Relaxed structures: BaAu2

In BaAu2, every Au atom was replaced by Li, Si or Tl. Each began in the structure of BaAu2, and the atoms and the lattice relaxed within its symmetry.

BaAu2 (P6/mmm), relaxed in PBE+D3(BJ) (VASP):
{"group": "P6/mmm", "cell": {"a": 4.855, "c": 4.016}, "sites": [["Au", "2d", "1/3", "2/3", 0.5], ["Ba", "1a", 0, 0, 0]]}

BaAu2 (P6/mmm), relaxed in PBE+D3 (CP2K):
{"group": "P6/mmm", "cell": {"a": 4.871, "c": 4.133}, "sites": [["Au", "2d", "1/3", "2/3", 0.5], ["Ba", "1a", 0, 0, 0]]}

BaLi2 (P6/mmm), unstable to distortion according to a learned potential, relaxed in r2SCAN (VASP) (doubtful):
{"group": "P6/mmm", "cell": {"a": 5.433, "c": 4.5}, "sites": [["Ba", "1a", 0, 0, 0], ["Li", "2d", "1/3", "2/3", 0.5]]}

BaLi2 (P6/mmm), unstable to distortion according to a learned potential, relaxed in PBEsol (Quantum ESPRESSO):
{"group": "P6/mmm", "cell": {"a": 5.364, "c": 4.351}, "sites": [["Ba", "1a", 0, 0, 0], ["Li", "2d", "1/3", "2/3", 0.5]]}

BaLi2 (P6/mmm), unstable to distortion according to a learned potential, relaxed in PBE+D3(BJ) (VASP):
{"group": "P6/mmm", "cell": {"a": 5.314, "c": 4.331}, "sites": [["Ba", "1a", 0, 0, 0], ["Li", "2d", "1/3", "2/3", 0.5]]}

BaLi2 (P6/mmm), unstable to distortion according to a learned potential, relaxed in PBE+D3 (CP2K):
{"group": "P6/mmm", "cell": {"a": 5.402, "c": 4.487}, "sites": [["Ba", "1a", 0, 0, 0], ["Li", "2d", "1/3", "2/3", 0.5]]}

BaSi2 (P6/mmm), relaxed in PBE+D3(BJ) (VASP):
{"group": "P6/mmm", "cell": {"a": 4.08, "c": 5.017}, "sites": [["Ba", "1a", 0, 0, 0], ["Si", "2d", "1/3", "2/3", 0.5]]}

BaTl2 (P6/mmm), unstable to distortion according to a learned potential, relaxed in r2SCAN (VASP):
{"group": "P6/mmm", "cell": {"a": 5.317, "c": 4.293}, "sites": [["Ba", "1a", 0, 0, 0], ["Tl", "2d", "1/3", "2/3", 0.5]]}

BaTl2 (P6/mmm), unstable to distortion according to a learned potential, relaxed in PBEsol (Quantum ESPRESSO) (doubtful: it relaxed to a cell whose proportions differ from the given one's by over 8%):
{"group": "P6/mmm", "cell": {"a": 5.345, "c": 3.986}, "sites": [["Ba", "1a", 0, 0, 0], ["Tl", "2d", "1/3", "2/3", 0.5]]}

BaTl2 (P6/mmm), unstable to distortion according to a learned potential, relaxed in PBE+D3(BJ) (VASP) (doubtful: it relaxed to a cell whose proportions differ from the given one's by over 8%):
{"group": "P6/mmm", "cell": {"a": 5.44, "c": 3.927}, "sites": [["Ba", "1a", 0, 0, 0], ["Tl", "2d", "1/3", "2/3", 0.5]]}

BaTl2 (P6/mmm), unstable to distortion according to a learned potential, relaxed in PBE+D3 (CP2K):
{"group": "P6/mmm", "cell": {"a": 5.434, "c": 4.124}, "sites": [["Ba", "1a", 0, 0, 0], ["Tl", "2d", "1/3", "2/3", 0.5]]}

BaLi2 (P6/mmm), held on the lattice of BaAu2, relaxed in r2SCAN (VASP):
{"group": "P6/mmm", "cell": {"a": 4.847, "c": 4.177}, "sites": [["Ba", "1a", 0, 0, 0], ["Li", "2d", "1/3", "2/3", 0.5]]}

BaLi2 (P6/mmm), held on the lattice of BaAu2, relaxed in PBE+D3(BJ) (VASP):
{"group": "P6/mmm", "cell": {"a": 4.855, "c": 4.016}, "sites": [["Ba", "1a", 0, 0, 0], ["Li", "2d", "1/3", "2/3", 0.5]]}

BaLi2 (P6/mmm), held on the lattice of BaAu2, relaxed in PBE+D3 (CP2K):
{"group": "P6/mmm", "cell": {"a": 4.871, "c": 4.133}, "sites": [["Ba", "1a", 0, 0, 0], ["Li", "2d", "1/3", "2/3", 0.5]]}
